Hf8InGaC4Te2 (Imm2)

This crystal was modelled from Hf4AlC2Te (P-6m2) by replacing Al by Ga, then replacing 50% of the Ga by In in an ordered pattern.

How was it computed?
r2SCAN: meta-GGA DFT (VASP), gave the structure
PBEsol: plane-wave DFT (VASP), relaxed for itself
MACE-MPA-0: machine-learned potential, relaxed for itself

Computing times, on virtual CPUs of a shared Intel Xeon server
Method | k-points | One run
r2SCAN (VASP) | 9×9×9 | 5.9 min on 16 CPUs
PBEsol (VASP) | 9×9×9 | 4.4 min on 16 CPUs
MACE-MPA-0 | n/a | under 1 s on 1 CPU
One run is the wall time to compute the 16-atom cell from scratch, at fixed geometry with those k-points, plus any analysis of its bands, orbitals and charges, which differs between methods.

The formation energy's elemental references include diamond-cubic C. The density of states is a broadened average over interpolated bands, and can be 20% or more from the value at the Fermi level itself.

What does the calculation predict?
Property | Method and value
Formation energy (eV/atom) | r2SCAN gives −0.895, PBEsol gives −0.844, MACE-MPA-0 gives −0.818
Volume per atom (Å³) | r2SCAN gives 17.18, PBEsol gives 16.82, MACE-MPA-0 gives 17.33
Bulk modulus (GPa) | MACE-MPA-0 gives 155
Density of states within 0.4 eV of E_F (states/eV per atom) | r2SCAN gives 0.24, PBEsol gives 0.26

It has no band gap in r2SCAN, and the states at the Fermi level are mainly Hf d.

What is known of its stability?
At 0 K, MACE-MPA-0 finds no imaginary vibration in a supercell of 32 atoms. Its r2SCAN energy of mixing from Hf4GaC2Te and Hf4InC2Te in the P-6m2 structure is +7 meV/atom.

Where are the atoms?
data_Hf8InGaC4Te2
_symmetry_space_group_name_H-M 'Imm2'
_symmetry_Int_Tables_number 44
_cell_length_a 3.397
_cell_length_b 27.481
_cell_length_c 5.89
_cell_angle_alpha 90
_cell_angle_beta 90
_cell_angle_gamma 90
loop_
_atom_site_label
_atom_site_fract_x
_atom_site_fract_y
_atom_site_fract_z
C1 0 0.3722 0.3326
C2 0 0.1284 0.334
In1 0 0 0.0054
Ga1 0.5 0 0.4947
Te1 0 0.2501 0.667
Hf1 0 0.1715 0.9988
Hf2 0 0.3284 0.0011
Hf3 0 0.0842 0.6639
Hf4 0 0.4145 0.6693